Computed properties of Ba5Ge3H (I4/mcm)

Ba5Ge3H was modelled from Ca5Ge3H (I4/mcm) by replacing Ca by Ba.

Structure relaxed by PBE in the program VASP. Relaxed separately: the machine-learned potential PET-OMAD-S.

Computing times, on virtual CPUs of a shared server
Method | k-points | One run
PBE (VASP) | 5×5×5 | 4 min on 16 CPUs
r2SCAN (VASP) | 5×5×5 | 15 min on 8 CPUs
PET-OMAD-S | n/a | under 1 s on 1 CPU
One run is the wall time to compute the 18-atom cell from scratch, at fixed geometry with those k-points, plus any analysis of its bands, orbitals and charges, which differs between methods.

The density of states is a broadened average over interpolated bands, and can be 20% or more from the value at the Fermi level itself. The orbitals' densities at the program's own Fermi level add up to more than the PBE density of states. Two such values in three are over 10% too low, and some by half.

The crystal is tetragonal (I4/mcm). Its primitive cell in fractional coordinates:
a, b, c = 10.295, 10.295, 10.295 Å; α, β, γ = 130.95°, 130.95°, 71.89°
H 0.75 0.25 0.5
H 0.25 0.75 0.5
Ba 0 0 0
Ba 0.5 0.5 0
Ba 0.0231 0.5231 0.8447
Ba 0.6784 0.1784 0.1553
Ba 0.5231 0.6784 0.5
Ba 0.1784 0.0231 0.5
Ba 0.9769 0.4769 0.1553
Ba 0.3216 0.8216 0.8447
Ba 0.4769 0.3216 0.5
Ba 0.8216 0.9769 0.5
Ge 0.75 0.75 0
Ge 0.25 0.25 0
Ge 0.3944 0.8944 0.2888
Ge 0.6056 0.1056 0.7112
Ge 0.8944 0.6056 0.5
Ge 0.1056 0.3944 0.5

At 0 K, local-orbital PBE+D3(BJ) in the program CP2K finds no imaginary vibration at the zone centre, though PET-OMAD-S finds it unstable, with imaginary vibration at the zone centre (down to 29i cm⁻¹).

Property | PBE | PET-OMAD-S
Formation energy (eV/atom) | −0.535 | −0.527
Volume per atom (Å³) | 33.82 | 32.08
Bulk modulus (GPa) | n/a | 24
Density of states within 0.4 eV of E_F (states/eV per atom) | 0.49 | n/a
Highest phonon at Γ (cm⁻¹) | n/a | 705

It has no band gap in PBE.